Relaxed structures: Sc4C3

In Sc4C3, one Sc atom in 16 was replaced by Mo, Er or W. All runs used one cell of 28 atoms, in which the atoms and the lattice relaxed.

Mo substituting for Sc in Sc4C3 (I-43d), 1 in 16, relaxed in r2SCAN (VASP):
{"group": "R3", "cell": {"a": 10.149, "c": 12.425}, "sites": [["C", "9b", 0.1637, 0.7088, 0.9581], ["C", "9b", 0.1697, 0.4567, 0.7106], ["C", "9b", 0.1751, 0.4619, 0.2118], ["C", "9b", 0.1878, 0.7169, 0.459], ["Mo", "3a", 0, 0, 0.7014], ["Sc", "3a", 0, 0, 0.2009], ["Sc", "3a", 0, 0, 0.4501], ["Sc", "3a", 0, 0, 0.9507], ["Sc", "9b", 0.0327, 0.4648, 0.0148], ["Sc", "9b", 0.0371, 0.5699, 0.2651], ["Sc", "9b", 0.0373, 0.5652, 0.7658], ["Sc", "9b", 0.0418, 0.4734, 0.5136]]}

Mo substituting for Sc in Sc4C3 (I-43d), 1 in 16, relaxed in PBEsol (VASP):
{"group": "R3", "cell": {"a": 10.052, "c": 12.256}, "sites": [["C", "9b", 0.1635, 0.7081, 0.9579], ["C", "9b", 0.169, 0.457, 0.7105], ["C", "9b", 0.1779, 0.4643, 0.2134], ["C", "9b", 0.1866, 0.7157, 0.4587], ["Mo", "3a", 0, 0, 0.6977], ["Sc", "3a", 0, 0, 0.1979], ["Sc", "3a", 0, 0, 0.4469], ["Sc", "3a", 0, 0, 0.9474], ["Sc", "9b", 0.0333, 0.4637, 0.0157], ["Sc", "9b", 0.0376, 0.572, 0.2657], ["Sc", "9b", 0.0377, 0.567, 0.7668], ["Sc", "9b", 0.042, 0.472, 0.5146]]}

W substituting for Sc in Sc4C3 (I-43d), 1 in 16, relaxed in r2SCAN (VASP):
{"group": "R3", "cell": {"a": 10.154, "c": 12.413}, "sites": [["C", "9b", 0.1631, 0.7084, 0.9579], ["C", "9b", 0.169, 0.4566, 0.7108], ["C", "9b", 0.1805, 0.4653, 0.2141], ["C", "9b", 0.1898, 0.7178, 0.4585], ["Sc", "3a", 0, 0, 0.2005], ["Sc", "3a", 0, 0, 0.4487], ["Sc", "3a", 0, 0, 0.9516], ["Sc", "9b", 0.0318, 0.4643, 0.0146], ["Sc", "9b", 0.0364, 0.5642, 0.7663], ["Sc", "9b", 0.0366, 0.5697, 0.2645], ["Sc", "9b", 0.0426, 0.4749, 0.5133], ["W", "3a", 0, 0, 0.6999]]}

W substituting for Sc in Sc4C3 (I-43d), 1 in 16, relaxed in PBEsol (VASP):
{"group": "R3", "cell": {"a": 10.06, "c": 12.243}, "sites": [["C", "9b", 0.1627, 0.7076, 0.9575], ["C", "9b", 0.1681, 0.4568, 0.7106], ["C", "9b", 0.1833, 0.4678, 0.2157], ["C", "9b", 0.1882, 0.7163, 0.4582], ["Sc", "3a", 0, 0, 0.1975], ["Sc", "3a", 0, 0, 0.4455], ["Sc", "3a", 0, 0, 0.9482], ["Sc", "9b", 0.0324, 0.4633, 0.0155], ["Sc", "9b", 0.0365, 0.566, 0.7673], ["Sc", "9b", 0.0366, 0.5715, 0.2651], ["Sc", "9b", 0.0426, 0.4734, 0.5144], ["W", "3a", 0, 0, 0.696]]}
